Relaxed structures: HfSnS4

Biaxial strain was applied to HfSnS4 in the (001) plane. Positive strain is tensile. Indices refer to the conventional cell of the ordered crystal (Cmmm). On the tetragonal axes of the simpler crystal in which Sn and Hf aren't told apart, (001) is of the type {001}. The atoms and the rest of the lattice relaxed, so that the only stress is the imposed one.

HfSnS4 (Cmmm), -0.8% biaxial strain in the (001) plane, relaxed in r2SCAN (VASP):
{"group": "Cmmm", "cell": {"a": 8.429, "b": 8.553, "c": 3.763}, "sites": [["Hf", "2a", 0, 0, 0], ["S", "4g", 0.1973, 0.5, 0], ["S", "4j", 0, 0.1928, 0.5], ["Sn", "2c", 0, 0.5, 0.5]]}

HfSnS4 (Cmmm), -0.8% biaxial strain in the (001) plane, relaxed in PBEsol (VASP):
{"group": "Cmmm", "cell": {"a": 8.384, "b": 8.518, "c": 3.745}, "sites": [["Hf", "2a", 0, 0, 0], ["S", "4g", 0.1988, 0.5, 0], ["S", "4j", 0, 0.1928, 0.5], ["Sn", "2c", 0, 0.5, 0.5]]}

HfSnS4 (Cmmm), -0.8% biaxial strain in the (001) plane, relaxed in PBE (CP2K):
{"group": "Cmmm", "cell": {"a": 8.475, "b": 8.635, "c": 3.808}, "sites": [["Hf", "2a", 0, 0, 0], ["S", "4g", 0.1995, 0.5, 0], ["S", "4j", 0, 0.1891, 0.5], ["Sn", "2c", 0, 0.5, 0.5]]}

HfSnS4 (Cmmm), -1.6% biaxial strain in the (001) plane, relaxed in r2SCAN (VASP):
{"group": "Cmmm", "cell": {"a": 8.361, "b": 8.484, "c": 3.789}, "sites": [["Hf", "2a", 0, 0, 0], ["S", "4g", 0.1973, 0.5, 0], ["S", "4j", 0, 0.1928, 0.5], ["Sn", "2c", 0, 0.5, 0.5]]}

HfSnS4 (Cmmm), -1.6% biaxial strain in the (001) plane, relaxed in PBEsol (VASP):
{"group": "Cmmm", "cell": {"a": 8.316, "b": 8.45, "c": 3.772}, "sites": [["Hf", "2a", 0, 0, 0], ["S", "4g", 0.1985, 0.5, 0], ["S", "4j", 0, 0.1927, 0.5], ["Sn", "2c", 0, 0.5, 0.5]]}

HfSnS4 (Cmmm), -1.6% biaxial strain in the (001) plane, relaxed in PBE (CP2K):
{"group": "Cmmm", "cell": {"a": 8.407, "b": 8.566, "c": 3.834}, "sites": [["Hf", "2a", 0, 0, 0], ["S", "4g", 0.1994, 0.5, 0], ["S", "4j", 0, 0.1892, 0.5], ["Sn", "2c", 0, 0.5, 0.5]]}

HfSnS4 (Cmmm), -2.4% biaxial strain in the (001) plane, relaxed in r2SCAN (VASP):
{"group": "Cmmm", "cell": {"a": 8.293, "b": 8.415, "c": 3.817}, "sites": [["Hf", "2a", 0, 0, 0], ["S", "4g", 0.1971, 0.5, 0], ["S", "4j", 0, 0.1927, 0.5], ["Sn", "2c", 0, 0.5, 0.5]]}

HfSnS4 (Cmmm), -2.4% biaxial strain in the (001) plane, relaxed in PBEsol (VASP):
{"group": "Cmmm", "cell": {"a": 8.248, "b": 8.381, "c": 3.802}, "sites": [["Hf", "2a", 0, 0, 0], ["S", "4g", 0.1982, 0.5, 0], ["S", "4j", 0, 0.1924, 0.5], ["Sn", "2c", 0, 0.5, 0.5]]}

HfSnS4 (Cmmm), -2.4% biaxial strain in the (001) plane, relaxed in PBE (CP2K):
{"group": "Cmmm", "cell": {"a": 8.339, "b": 8.496, "c": 3.863}, "sites": [["Hf", "2a", 0, 0, 0], ["S", "4g", 0.1992, 0.5, 0], ["S", "4j", 0, 0.1891, 0.5], ["Sn", "2c", 0, 0.5, 0.5]]}

HfSnS4 (Cmmm), -2.4% biaxial strain in the (001) plane, other dimensions held, relaxed in r2SCAN (VASP):
{"group": "Cmmm", "cell": {"a": 8.293, "b": 8.415, "c": 3.739}, "sites": [["Hf", "2a", 0, 0, 0], ["S", "4g", 0.198, 0.5, 0], ["S", "4j", 0, 0.1944, 0.5], ["Sn", "2c", 0, 0.5, 0.5]]}

HfSnS4 (Cmmm), -2.4% biaxial strain in the (001) plane, other dimensions held, relaxed in PBEsol (VASP):
{"group": "Cmmm", "cell": {"a": 8.248, "b": 8.381, "c": 3.72}, "sites": [["Hf", "2a", 0, 0, 0], ["S", "4g", 0.1992, 0.5, 0], ["S", "4j", 0, 0.1945, 0.5], ["Sn", "2c", 0, 0.5, 0.5]]}

HfSnS4 (Cmmm), -2.4% biaxial strain in the (001) plane, other dimensions held, relaxed in PBE (CP2K):
{"group": "Cmmm", "cell": {"a": 8.339, "b": 8.496, "c": 3.784}, "sites": [["Hf", "2a", 0, 0, 0], ["S", "4g", 0.1998, 0.5, 0], ["S", "4j", 0, 0.191, 0.5], ["Sn", "2c", 0, 0.5, 0.5]]}
